Relaxed structures: RbMnSe2

One point defect at a time was put into RbMnSe2: Mn vacancy; Se vacancy; Rb vacancy. The perfect cell has 36 atoms. Its lattice was held, and the atoms relaxed.

A neutral Mn vacancy in RbMnSe2 (I-4m2), 36-atom cell, spin-polarized, relaxed in PBEsol:
{"group": "I-4m2", "cell": {"a": 11.807, "c": 13.862}, "sites": [["Mn", "8g", 0.1611, 0.1611, 0], ["Mn", "8i", 0, 0.334, 0.5039], ["Rb", "2d", 0, 0.5, 0.75], ["Rb", "8h", 0.1663, 0.3337, 0.25], ["Rb", "8i", 0, 0.1612, 0.7361], ["Se", "4f", 0, 0.5, 0.0864], ["Se", "8i", 0, 0.164, 0.1084], ["Se", "8i", 0, 0.1786, 0.4163], ["Se", "16j", 0.163, 0.3348, 0.9044]]}

A neutral Mn vacancy in RbMnSe2 (I-4m2), 36-atom cell, spin-polarized, relaxed in r2SCAN:
{"group": "I-4m2", "cell": {"a": 11.914, "c": 14.415}, "sites": [["Mn", "8g", 0.1641, 0.1641, 0], ["Mn", "8i", 0, 0.3334, 0.5011], ["Rb", "2d", 0, 0.5, 0.75], ["Rb", "8h", 0.1662, 0.3338, 0.25], ["Rb", "8i", 0, 0.1629, 0.7396], ["Se", "4f", 0, 0.5, 0.0934], ["Se", "8i", 0, 0.1604, 0.1051], ["Se", "8i", 0, 0.1813, 0.4061], ["Se", "16j", 0.1647, 0.334, 0.5985]]}

A neutral Se vacancy in RbMnSe2 (I-4m2), 36-atom cell, spin-polarized, relaxed in PBEsol:
{"group": "Imm2", "cell": {"a": 11.807, "b": 11.807, "c": 13.862}, "sites": [["Mn", "2b", 0, 0.5, 0.6072], ["Mn", "4c", 0.1706, 0, 0.0816], ["Mn", "4d", 0, 0.2619, 0.5488], ["Mn", "8e", 0.1744, 0.3274, 0.083], ["Rb", "2a", 0, 0, 0.338], ["Rb", "4c", 0.171, 0.5, 0.8448], ["Rb", "4d", 0, 0.3424, 0.3079], ["Rb", "8e", 0.1687, 0.1654, 0.8381], ["Se", "2a", 0, 0, 0.9812], ["Se", "4c", 0.1508, 0.5, 0.4901], ["Se", "4c", 0.1876, 0.5, 0.1756], ["Se", "4d", 0, 0.3347, 0.709], ["Se", "4d", 0, 0.3349, 0.9954], ["Se", "8e", 0.1641, 0.1746, 0.478], ["Se", "8e", 0.1706, 0.1648, 0.1846]]}

A neutral Se vacancy in RbMnSe2 (I-4m2), 36-atom cell, spin-polarized, relaxed in r2SCAN:
{"group": "Imm2", "cell": {"a": 11.914, "b": 11.914, "c": 14.415}, "sites": [["Mn", "2b", 0, 0.5, 0.5919], ["Mn", "4c", 0.1677, 0, 0.0804], ["Mn", "4d", 0, 0.2194, 0.5595], ["Mn", "8e", 0.1717, 0.3349, 0.0871], ["Rb", "2a", 0, 0, 0.3322], ["Rb", "4c", 0.1699, 0.5, 0.8327], ["Rb", "4d", 0, 0.3398, 0.3198], ["Rb", "8e", 0.1669, 0.1724, 0.841], ["Se", "2a", 0, 0, 0.9771], ["Se", "4c", 0.162, 0.5, 0.4838], ["Se", "4c", 0.1912, 0.5, 0.1898], ["Se", "4d", 0, 0.3324, 0.6968], ["Se", "4d", 0, 0.3536, 0.9927], ["Se", "8e", 0.1675, 0.1657, 0.1828], ["Se", "8e", 0.1685, 0.1652, 0.4781]]}

A neutral Rb vacancy in RbMnSe2 (I-4m2), 36-atom cell, spin-polarized, relaxed in PBEsol:
{"group": "I-4m2", "cell": {"a": 11.807, "c": 13.862}, "sites": [["Mn", "2b", 0, 0, 0.5], ["Mn", "8g", 0.1633, 0.1633, 0], ["Mn", "8i", 0, 0.3357, 0.4959], ["Rb", "8h", 0.1697, 0.3303, 0.25], ["Rb", "8i", 0, 0.182, 0.7449], ["Se", "4f", 0, 0.5, 0.1057], ["Se", "8i", 0, 0.1594, 0.1016], ["Se", "8i", 0, 0.1662, 0.3998], ["Se", "16j", 0.1607, 0.3316, 0.9083]]}

A neutral Rb vacancy in RbMnSe2 (I-4m2), 36-atom cell, spin-polarized, relaxed in r2SCAN:
{"group": "I-4m2", "cell": {"a": 11.914, "c": 14.415}, "sites": [["Mn", "2d", 0, 0.5, 0.75], ["Mn", "8h", 0.1622, 0.3378, 0.25], ["Mn", "8i", 0, 0.1634, 0.7455], ["Rb", "8g", 0.1704, 0.1704, 0.5], ["Rb", "8i", 0, 0.3161, 0.9928], ["Se", "4e", 0, 0, 0.3584], ["Se", "8i", 0, 0.3337, 0.6492], ["Se", "8i", 0, 0.3457, 0.3549], ["Se", "16j", 0.1576, 0.1682, 0.157]]}
